Relaxed structures: SnPS3

One point defect at a time was put into SnPS3: S-on-P antisite (site 2 of 2); S vacancy (site 1 of 6); Sn vacancy (9-fold site). The perfect cell has 40 atoms. Its lattice was held, and the atoms relaxed.

SnPS3 (Pc), relaxed in r2SCAN:
{"group": "Pc", "cell": {"a": 6.598, "b": 7.58, "c": 11.852, "beta": 123.77}, "sites": [["P", "2a", 0.5013, 0.3563, 0.6884], ["P", "2a", 0.5114, 0.1373, 0.8181], ["S", "2a", 0.1665, 0.0477, 0.7332], ["S", "2a", 0.3159, 0.4476, 0.2095], ["S", "2a", 0.3485, 0.2685, 0.4979], ["S", "2a", 0.6597, 0.2488, 0.0035], ["S", "2a", 0.7214, 0.0493, 0.3071], ["S", "2a", 0.8587, 0.4318, 0.7874], ["Sn", "2a", 0.1402, 0.1367, 0.9426], ["Sn", "2a", 0.7148, 0.3959, 0.4591]]}

SnPS3 (Pc), relaxed in PBE:
{"group": "Pc", "cell": {"a": 6.664, "b": 7.701, "c": 11.915, "beta": 123.87}, "sites": [["P", "2a", 0.1273, 0.1355, 0.3186], ["P", "2a", 0.8737, 0.3506, 0.1875], ["S", "2a", 0.0946, 0.4526, 0.7042], ["S", "2a", 0.2999, 0.0467, 0.2324], ["S", "2a", 0.353, 0.2493, 0.5029], ["S", "2a", 0.6431, 0.2608, 0.9976], ["S", "2a", 0.7203, 0.4267, 0.2897], ["S", "2a", 0.9012, 0.0509, 0.8115], ["Sn", "2a", 0.1971, 0.3996, 0.9559], ["Sn", "2a", 0.7446, 0.1322, 0.4466]]}

A neutral S-on-P antisite (site 2 of 2) in SnPS3 (Pc), 40-atom cell, spin-polarized, relaxed in r2SCAN:
40
Lattice="-6.5977 -7.58 0.0028 6.5977 -7.58 -0.0028 6.6116 0 9.8491" pbc="T T T"
S 4.349 -9.709 0.007
S -2.337 -9.432 0.027
Sn 1.45 -10.484 0.437
Sn 5.21 -7.018 0.514
Sn -1.09 -6.568 0.464
Sn 1.296 -2.748 0.621
S -4.425 -6.45 1.636
P 2.004 -6.605 1.827
S -0.399 -11.932 1.977
S 6.896 -8.299 2.035
S 0.492 -7.973 2.059
S -0.436 -4.317 2.159
S -2.741 -7.062 2.563
S 3.711 -7.316 2.672
S 2.619 -10.926 2.836
S 2.649 -3.428 2.864
P 1.254 -12.38 3.033
P 1.291 -4.912 3.11
S 7.63 -5.606 4.825
S 5.608 -9.491 4.905
S -1.062 -9.425 4.869
S 1.036 -5.55 4.996
Sn 4.819 -4.56 5.299
Sn 4.894 -12.125 5.443
Sn 8.604 -8.631 5.428
Sn 2.008 -8.579 5.475
P 5.347 -8.605 6.709
P 5.323 -1.021 6.699
S 3.896 -7.17 6.769
S 10.444 -7.22 6.858
S 2.862 -10.8 7.022
S 2.868 -3.302 6.983
S 7.078 -7.912 7.505
S 0.443 -7.937 7.555
S 5.951 -4.189 7.695
S 5.876 -11.713 7.894
P 4.588 -2.719 7.945
P 4.531 -10.197 8.053
S 8.779 -5.861 9.846
S 2.509 -5.446 9.766

A neutral S-on-P antisite (site 2 of 2) in SnPS3 (Pc), 40-atom cell, spin-polarized, relaxed in PBE:
40
Lattice="-6.6636 -7.7013 0.0139 6.6636 -7.7013 -0.0139 6.661 0 9.8795" pbc="T T T"
S 4.356 -9.853 0.011
S -2.404 -9.533 0.018
S 2.175 -5.962 -0.001
Sn 1.462 -10.685 0.44
Sn -1.072 -6.666 0.437
Sn 5.256 -7.16 0.492
Sn 1.324 -2.824 0.625
S -4.447 -6.555 1.654
P 2.022 -6.727 1.838
S -0.399 -12.174 1.967
S 6.99 -8.441 1.99
S 0.505 -8.115 2.055
S -0.443 -4.421 2.179
S -2.753 -7.175 2.579
S 3.739 -7.441 2.69
S 2.61 -11.111 2.888
S 2.653 -3.516 2.925
P 1.258 -12.602 3.054
P 1.291 -5.026 3.137
S 7.679 -5.723 4.842
S -1.055 -9.577 4.899
S 5.702 -9.644 4.91
S 1.026 -5.68 5.036
Sn 4.871 -4.612 5.317
Sn 8.661 -8.766 5.411
Sn 1.98 -8.657 5.445
Sn 4.929 -12.287 5.477
P 5.397 -8.73 6.714
S 3.949 -7.271 6.734
P 5.367 -1.035 6.725
S 10.553 -7.335 6.844
S 2.887 -10.931 7.004
S 2.887 -3.338 6.989
S 7.135 -8.032 7.531
S 0.429 -8.077 7.609
S 5.98 -4.232 7.761
S 5.898 -11.854 7.958
P 4.606 -2.745 7.977
P 4.546 -10.32 8.071
S 2.567 -5.519 9.816

A neutral S vacancy (site 1 of 6) in SnPS3 (Pc), 40-atom cell, relaxed in r2SCAN:
39
Lattice="-6.5977 -7.58 0.0028 6.5977 -7.58 -0.0028 6.6116 0 9.8491" pbc="T T T"
S -2.236 -9.528 0.105
S 4.285 -9.534 0.075
S 2.26 -5.861 0.078
S -4.264 -5.593 0.09
Sn 1.764 -10.351 0.563
P 2.1 -14.007 1.906
P 2.067 -6.476 1.979
S 7.302 -7.894 2.051
S 0.662 -7.949 2.201
S -0.488 -11.784 2.366
S -0.452 -4.141 2.475
S -2.843 -7.05 2.894
S 3.753 -7.084 2.95
S 2.801 -3.42 3.031
S 2.644 -10.908 3.101
P 1.25 -12.415 3.226
P 1.286 -4.766 3.194
Sn 8.504 -8.297 4.421
Sn 4.61 -4.822 4.46
Sn 1.655 -8.463 4.667
S 5.571 -9.453 4.98
S -0.987 -9.403 5.011
S 7.621 -5.672 5.033
S 1.125 -5.552 5.096
Sn 5.117 -12.178 5.155
P 5.357 -8.718 6.858
P 5.288 -1.218 6.917
S 3.965 -7.249 7.045
S 10.566 -7.245 7.025
S 2.811 -10.983 7.297
S 7.056 -8.091 7.765
S 5.986 -11.815 7.931
S 0.394 -8.168 7.89
S 6.013 -4.181 8.019
P 4.352 -2.922 8.04
P 4.57 -10.369 8.146
Sn 5.261 -6.797 9.359
Sn 11.603 -6.689 9.433
Sn 7.865 -2.806 9.383

A neutral S vacancy (site 1 of 6) in SnPS3 (Pc), 40-atom cell, relaxed in PBE:
39
Lattice="-6.6636 -7.7013 0.0139 6.6636 -7.7013 -0.0139 6.661 0 9.8795" pbc="T T T"
S -2.304 -9.666 0.092
S 4.322 -9.676 0.07
S 2.302 -5.925 0.083
S -4.279 -5.638 0.086
Sn 1.765 -10.508 0.584
P 2.126 -14.194 1.894
S 7.392 -7.984 1.982
P 2.093 -6.561 1.991
S 0.681 -8.051 2.185
S -0.498 -11.967 2.35
S -0.453 -4.216 2.507
S -2.881 -7.121 2.914
S 3.783 -7.181 2.979
S 2.649 -11.083 3.142
S 2.808 -3.474 3.095
P 1.247 -12.602 3.223
P 1.297 -4.848 3.231
Sn 8.559 -8.403 4.401
Sn 4.684 -4.894 4.495
Sn 1.669 -8.56 4.7
S -0.986 -9.598 5.033
S 5.659 -9.638 4.984
S 7.659 -5.764 5.025
S 1.131 -5.664 5.138
Sn 5.163 -12.38 5.198
P 5.412 -8.879 6.865
P 5.336 -1.272 6.933
S 4.015 -7.385 7.001
S 10.681 -7.394 6.994
S 2.823 -11.147 7.289
S 7.108 -8.246 7.803
S 0.38 -8.333 7.937
S 6.008 -11.993 7.989
S 6.036 -4.251 8.073
P 4.376 -2.973 8.076
P 4.586 -10.531 8.159
Sn 5.262 -6.925 9.376
Sn 7.95 -2.865 9.424
Sn 11.684 -6.859 9.455

A neutral Sn vacancy (9-fold site) in SnPS3 (Pc), 40-atom cell, relaxed in r2SCAN:
39
Lattice="-6.5977 -7.58 0.0028 6.5977 -7.58 -0.0028 6.6116 0 9.8491" pbc="T T T"
S -3.697 -5.955 0.04
S -2.413 -9.619 0.221
Sn 1.871 -10.54 0.266
Sn 1.339 -3.16 0.322
Sn 5.38 -6.529 0.489
Sn -1.404 -7.164 0.643
S 0.756 -8.211 1.744
P 2.116 -6.632 1.702
S -0.618 -4.797 1.658
S 7.278 -7.943 1.799
S -0.278 -11.918 1.935
P -4.381 -6.626 1.878
S 3.815 -7.199 2.617
S 2.787 -10.973 2.722
S -2.764 -7.426 2.841
P 1.006 -5.133 2.933
S 2.08 -3.441 2.895
P 1.39 -12.415 3.016
S -0.938 -9.415 4.841
S 0.668 -5.899 4.75
S 7.704 -5.36 4.897
S 6.005 -8.989 5.339
Sn 4.883 -4.432 5.329
Sn 1.952 -8.655 5.459
Sn 4.714 -12.348 5.572
P -1.294 -8.48 6.623
S 10.445 -7.09 6.644
S 3.616 -7.066 6.868
P 5.205 -8.314 6.979
S 2.848 -3.186 6.982
S 2.811 -10.793 7.178
S 0.453 -7.866 7.48
S 5.937 -4.044 7.731
S 5.897 -11.618 7.895
P 4.526 -2.584 7.881
P 4.517 -10.148 8.102
S 6.539 -7.451 8.314
S 10.97 -9.469 9.79
S 9.024 -5.717 9.774

A neutral Sn vacancy (9-fold site) in SnPS3 (Pc), 40-atom cell, relaxed in PBE:
39
Lattice="-6.6636 -7.7013 0.0139 6.6636 -7.7013 -0.0139 6.661 0 9.8795" pbc="T T T"
S -3.735 -6.02 0.035
S -2.495 -9.734 0.245
Sn 1.97 -10.81 0.251
Sn 1.333 -3.238 0.311
Sn 5.398 -6.675 0.432
Sn -1.405 -7.279 0.654
S 0.782 -8.352 1.733
S 7.366 -8.08 1.729
P 2.13 -6.75 1.7
S -0.624 -4.894 1.66
S -0.253 -12.13 1.859
P -4.432 -6.735 1.872
S 3.845 -7.311 2.622
S 2.799 -11.197 2.796
S -2.809 -7.54 2.852
P 1.011 -5.238 2.941
S 2.063 -3.515 2.916
P 1.373 -12.644 3.014
S 0.667 -6.011 4.774
S -0.962 -9.517 4.866
S 7.683 -5.488 4.884
Sn 4.94 -4.451 5.333
S 6.004 -9.224 5.368
Sn 1.928 -8.761 5.439
Sn 4.793 -12.47 5.639
P -1.306 -8.581 6.67
S 10.566 -7.175 6.679
S 3.653 -7.169 6.847
P 5.22 -8.459 6.999
S 2.889 -3.198 7.067
S 2.828 -10.956 7.193
S 0.462 -7.965 7.517
S 6.023 -4.065 7.741
P 4.603 -2.595 7.929
S 5.924 -11.761 8.007
P 4.518 -10.284 8.16
S 6.578 -7.585 8.315
S 9.089 -5.826 9.79
S 11.142 -9.64 9.858
